Trigonal Cu2UF6 from first principles

This crystal was derived from Na2UF6 (P321) by replacing Na by Cu.

The DFT code relaxed the cell in PBEsol, with the DFT code's soft PAW datasets, plane waves to 420 eV, Gaussian smearing of 0.02 eV. A copy was also relaxed with the machine-learned potential SevenNet-0 and r2SCAN.

Computing times, on virtual CPUs of a shared AMD EPYC server
Method | k-points | One run
PBEsol | 5×5×7 | 1.7 min on 1 CPU
r2SCAN | 5×5×7 | 86 s on 2 CPUs
HSE06 | 3×3×4 | 2.7 min on 2 CPUs
HISS | 3×3×4 | 97 s on 4 CPUs
SevenNet-0 | n/a | under 1 s on 1 CPU
One run is the wall time to compute the 9-atom cell from scratch, at fixed geometry with those k-points, plus any analysis of its bands, orbitals and charges, which differs between methods. Semilocal runs correct the energies, forces and stresses of HSE06 and HISS for a coarse k-mesh, and a single run's time leaves them out.

A machine-learned potential finds that this structure, once disturbed, distorts and gains at least 52 meV per atom. PBEsol often misses the gap of magnetic compounds like this one. In compounds of U, Np and Pu the orbital moment opposes the spin and is usually the larger, so a spin moment doesn't compare with a measured moment. Spin-orbit coupling is strong in a 5f shell, and a method leaves it out unless its name or settings say otherwise. PBEsol: Without a Hubbard U, the 5f levels lie too near the Fermi level, and PBEsol's volumes for magnetic 5f compounds are typically 4 to 5% below the measured ones. r2SCAN: A partly filled 5f shell can settle in one of several states, which need not be the lowest, nor the same in every cell. The spins were started parallel, and another order may lie lower.

data_Cu2UF6
_symmetry_space_group_name_H-M 'P321'
_symmetry_Int_Tables_number 150
_cell_length_a 5.844
_cell_length_b 5.844
_cell_length_c 3.724
_cell_angle_alpha 90
_cell_angle_beta 90
_cell_angle_gamma 120
loop_
_atom_site_label
_atom_site_fract_x
_atom_site_fract_y
_atom_site_fract_z
F1 0 0.2589 0.5
F2 0 0.6155 0
Cu1 0.3333 0.6667 0.3069
U1 0 0 0

Method | Formation energy (eV/atom) | Spin moment per atom (μB) | Volume per atom (Å³) | Bulk modulus (GPa)
PBEsol | −2.210 | 0.22 | 12.24 | n/a
SevenNet-0 | −2.332 | n/a | 12.94 | 66
r2SCAN | −2.638 | 0.22 | 12.18 | n/a

At 0 K, SevenNet-0 finds it unstable, with imaginary vibration in a supercell of 72 atoms (down to 66i cm⁻¹).